Relaxed structures: Hf4TaSe10

One point defect at a time was put into Hf4TaSe10: Se vacancy (site 2 of 5); Hf-on-Se antisite (site 3 of 5); F interstitial. The perfect cell has 45 atoms. Its lattice was held, and the atoms relaxed.

Hf4TaSe10 (P-3m1), relaxed in rVV10:
{"group": "P-3m1", "cell": {"a": 3.746, "c": 31.052}, "sites": [["Hf", "2c", 0, 0, 0.1005], ["Hf", "2c", 0, 0, 0.3014], ["Se", "2d", "1/3", "2/3", 0.1523], ["Se", "2d", "1/3", "2/3", 0.3533], ["Se", "2d", "1/3", "2/3", 0.5506], ["Se", "2d", "1/3", "2/3", 0.7504], ["Se", "2d", "1/3", "2/3", 0.9513], ["Ta", "1b", 0, 0, 0.5]]}

A neutral Se vacancy (site 2 of 5) in Hf4TaSe10 (P-3m1), 45-atom cell, relaxed in r2SCAN+D3(BJ):
{"group": "P31m", "cell": {"a": 6.409, "c": 31.053}, "sites": [["Hf", "3c", 0, 0.6182, 0.6957], ["Hf", "3c", 0, 0.6665, 0.8997], ["Hf", "3c", 0, 0.6667, 0.3016], ["Hf", "3c", 0, "2/3", 0.1007], ["Se", "1a", 0, 0, 0.1515], ["Se", "1a", 0, 0, 0.3525], ["Se", "1a", 0, 0, 0.5491], ["Se", "1a", 0, 0, 0.9504], ["Se", "2b", "1/3", "2/3", 0.1515], ["Se", "2b", "1/3", "2/3", 0.3525], ["Se", "2b", "1/3", "2/3", 0.5498], ["Se", "2b", "1/3", "2/3", 0.751], ["Se", "2b", "1/3", "2/3", 0.9504], ["Se", "3c", 0, 0.3048, 0.6478], ["Se", "3c", 0, 0.3327, 0.4505], ["Se", "3c", 0, 0.3328, 0.8486], ["Se", "3c", 0, 0.3333, 0.0498], ["Se", "3c", 0, 0.3333, 0.2508], ["Ta", "3c", 0, 0.6643, 0.4999]]}

A neutral Se vacancy (site 2 of 5) in Hf4TaSe10 (P-3m1), 45-atom cell, relaxed in rVV10:
{"group": "P31m", "cell": {"a": 6.488, "c": 31.052}, "sites": [["Hf", "3c", 0, 0.618, 0.6962], ["Hf", "3c", 0, 0.6665, 0.8997], ["Hf", "3c", 0, 0.6667, 0.3014], ["Hf", "3c", 0, "2/3", 0.1007], ["Se", "1a", 0, 0, 0.1525], ["Se", "1a", 0, 0, 0.3534], ["Se", "1a", 0, 0, 0.5499], ["Se", "1a", 0, 0, 0.9513], ["Se", "2b", "1/3", "2/3", 0.1525], ["Se", "2b", "1/3", "2/3", 0.3534], ["Se", "2b", "1/3", "2/3", 0.5509], ["Se", "2b", "1/3", "2/3", 0.7525], ["Se", "2b", "1/3", "2/3", 0.9513], ["Se", "3c", 0, 0.3052, 0.6472], ["Se", "3c", 0, 0.3326, 0.4494], ["Se", "3c", 0, 0.3326, 0.8476], ["Se", "3c", 0, 0.3333, 0.0488], ["Se", "3c", 0, 0.3333, 0.2497], ["Ta", "3c", 0, 0.6637, 0.4998]]}

A neutral Hf-on-Se antisite (site 3 of 5) in Hf4TaSe10 (P-3m1), 45-atom cell, relaxed in r2SCAN+D3(BJ):
{"group": "P31m", "cell": {"a": 6.409, "c": 31.053}, "sites": [["Hf", "1a", 0, 0, 0.8008], ["Hf", "3c", 0, 0.3332, 0.8959], ["Hf", "3c", 0, 0.3333, 0.0986], ["Hf", "3c", 0, 0.3333, 0.3026], ["Hf", "3c", 0, 0.3336, 0.7034], ["Se", "1a", 0, 0, 0.0475], ["Se", "1a", 0, 0, 0.2517], ["Se", "1a", 0, 0, 0.4541], ["Se", "1a", 0, 0, 0.6535], ["Se", "2b", "1/3", "2/3", 0.0475], ["Se", "2b", "1/3", "2/3", 0.2517], ["Se", "2b", "1/3", "2/3", 0.4545], ["Se", "2b", "1/3", "2/3", 0.6532], ["Se", "2b", "1/3", "2/3", 0.8436], ["Se", "3c", 0, 0.6612, 0.757], ["Se", "3c", 0, 0.6636, 0.9457], ["Se", "3c", 0, 0.6661, 0.5536], ["Se", "3c", 0, 0.6666, 0.1494], ["Se", "3c", 0, 0.6667, 0.3536], ["Ta", "3c", 0, 0.3317, 0.5039]]}

A neutral Hf-on-Se antisite (site 3 of 5) in Hf4TaSe10 (P-3m1), 45-atom cell, relaxed in rVV10:
{"group": "P31m", "cell": {"a": 6.488, "c": 31.052}, "sites": [["Hf", "1a", 0, 0, 0.8034], ["Hf", "3c", 0, 0.3317, 0.8971], ["Hf", "3c", 0, 0.3332, 0.7025], ["Hf", "3c", 0, 0.3333, 0.099], ["Hf", "3c", 0, 0.3333, 0.3023], ["Se", "1a", 0, 0, 0.047], ["Se", "1a", 0, 0, 0.2505], ["Se", "1a", 0, 0, 0.4523], ["Se", "1a", 0, 0, 0.6516], ["Se", "2b", "1/3", "2/3", 0.0471], ["Se", "2b", "1/3", "2/3", 0.2505], ["Se", "2b", "1/3", "2/3", 0.4525], ["Se", "2b", "1/3", "2/3", 0.6513], ["Se", "2b", "1/3", "2/3", 0.8438], ["Se", "3c", 0, 0.662, 0.7573], ["Se", "3c", 0, 0.6626, 0.9479], ["Se", "3c", 0, 0.6661, 0.5538], ["Se", "3c", 0, 0.6666, 0.1509], ["Se", "3c", 0, 0.6667, 0.3543], ["Ta", "3c", 0, 0.332, 0.503]]}

A neutral F interstitial in Hf4TaSe10 (P-3m1), 45-atom cell, relaxed in r2SCAN+D3(BJ):
{"group": "P31m", "cell": {"a": 6.409, "c": 31.053}, "sites": [["F", "1a", 0, 0, 0.021], ["Hf", "1a", 0, 0, 0.0837], ["Hf", "1a", 0, 0, 0.303], ["Hf", "1a", 0, 0, 0.6969], ["Hf", "1a", 0, 0, 0.8967], ["Hf", "2b", "1/3", "2/3", 0.1098], ["Hf", "2b", "1/3", "2/3", 0.3031], ["Hf", "2b", "1/3", "2/3", 0.6969], ["Hf", "2b", "1/3", "2/3", 0.8964], ["Se", "3c", 0, 0.3031, 0.1532], ["Se", "3c", 0, 0.3331, 0.3542], ["Se", "3c", 0, 0.3333, 0.5494], ["Se", "3c", 0, 0.3333, 0.7475], ["Se", "3c", 0, 0.3341, 0.9469], ["Se", "3c", 0, 0.6062, 0.0536], ["Se", "3c", 0, 0.6663, 0.2526], ["Se", "3c", 0, "2/3", 0.4504], ["Se", "3c", 0, 0.6667, 0.6459], ["Se", "3c", 0, 0.6672, 0.8453], ["Ta", "1a", 0, 0, 0.4999], ["Ta", "2b", "1/3", "2/3", 0.4999]]}

A neutral F interstitial in Hf4TaSe10 (P-3m1), 45-atom cell, relaxed in rVV10:
{"group": "P31m", "cell": {"a": 6.488, "c": 31.052}, "sites": [["F", "1a", 0, 0, 0.0195], ["Hf", "1a", 0, 0, 0.0832], ["Hf", "1a", 0, 0, 0.303], ["Hf", "1a", 0, 0, 0.6971], ["Hf", "1a", 0, 0, 0.8969], ["Hf", "2b", "1/3", "2/3", 0.11], ["Hf", "2b", "1/3", "2/3", 0.303], ["Hf", "2b", "1/3", "2/3", 0.6971], ["Hf", "2b", "1/3", "2/3", 0.8964], ["Se", "3c", 0, 0.3033, 0.1541], ["Se", "3c", 0, 0.3332, 0.3551], ["Se", "3c", 0, 0.3333, 0.5505], ["Se", "3c", 0, 0.3333, 0.7486], ["Se", "3c", 0, 0.3347, 0.9479], ["Se", "3c", 0, 0.6061, 0.0526], ["Se", "3c", 0, 0.6664, 0.2516], ["Se", "3c", 0, 0.6667, 0.4494], ["Se", "3c", 0, 0.6667, 0.6451], ["Se", "3c", 0, 0.6675, 0.8444], ["Ta", "1a", 0, 0, 0.4999], ["Ta", "2b", "1/3", "2/3", 0.4999]]}
